Relaxed structures: CaBi2

Films of CaBi2 were cut with (001), (010) or (110) faces. Each has the bulk's composition, and bare surfaces. The in-plane lattice was held at the bulk's, and all atoms relaxed.

CaBi2 (Cmcm), relaxed in PBE (CP2K):
{"group": "Cmcm", "cell": {"a": 4.812, "b": 17.36, "c": 4.598}, "sites": [["Bi", "4c", 0, 0.2578, 0.25], ["Bi", "4c", 0, 0.4346, 0.75], ["Ca", "4c", 0, 0.0992, 0.75]]}

The (001) surface of CaBi2 (Cmcm), 9.0 Å film, relaxed in PBE (CP2K):
12
Lattice="9.006 0.0274 0 -1.2985 4.6312 0 0 0 19.7601" pbc="T T F"
Ca 1.653 0.463 6.409
Bi 7.84 2.198 6.367
Bi 3.619 3.512 6.531
Ca 6.139 4.219 8.468
Bi 4.113 1.153 8.553
Bi 0.527 2.645 8.881
Bi 7.181 2.013 10.879
Bi 3.594 3.505 11.207
Ca 1.569 0.44 11.292
Bi 4.089 1.146 13.229
Bi -0.133 2.46 13.393
Ca 6.055 4.195 13.351

The (010) surface of CaBi2 (Cmcm), 8.4 Å film, relaxed in PBEsol (VASP):
6
Lattice="4.5063 0 0 0 4.7219 0 0 0 19.1825" pbc="T T F"
Ca 1.127 0 6.72
Bi 3.38 2.361 6.682
Bi 1.127 2.361 9.014
Bi 3.38 0 10.168
Bi 1.127 0 12.501
Ca 3.38 2.361 12.462

The (010) surface of CaBi2 (Cmcm), 8.4 Å film, relaxed in PBE (CP2K):
6
Lattice="4.5998 0 0 0 4.8098 0 0 0 19.1825" pbc="T T F"
Ca 1.15 0 6.646
Bi 3.45 2.405 6.567
Bi 1.15 2.405 8.949
Bi 3.45 0 10.234
Ca 3.45 2.405 12.537
Bi 1.15 0 12.616

The (110) surface of CaBi2 (Cmcm), 9.1 Å film, relaxed in PBEsol (VASP):
12
Lattice="4.5063 0 0 0 8.7471 0 0 0 21.2008" pbc="T T F"
Ca 1.127 7.275 6.836
Bi 3.38 4.651 7.308
Bi 1.127 1.783 7.828
Bi 3.38 8.517 8.687
Bi 1.127 5.424 9.328
Ca 3.38 2.856 10.122
Ca 1.127 8.442 11.079
Bi 3.38 5.873 11.873
Bi 1.127 2.78 12.514
Bi 3.38 0.767 13.373
Bi 1.127 6.646 13.893
Ca 3.38 4.022 14.365

The (110) surface of CaBi2 (Cmcm), 9.1 Å film, relaxed in PBE (CP2K):
12
Lattice="4.5998 0 0 0 9.0059 0 0 0 21.2008" pbc="T T F"
Ca 1.15 7.571 6.795
Bi 3.45 4.897 7.199
Bi 1.15 1.8 7.668
Bi 3.45 8.863 8.718
Bi 1.15 5.616 9.261
Ca 3.45 2.99 10.004
Ca 1.15 8.641 11.197
Bi 3.45 6.015 11.94
Bi 1.15 2.768 12.483
Bi 3.45 0.826 13.533
Bi 1.15 6.735 14.002
Ca 3.45 4.061 14.406
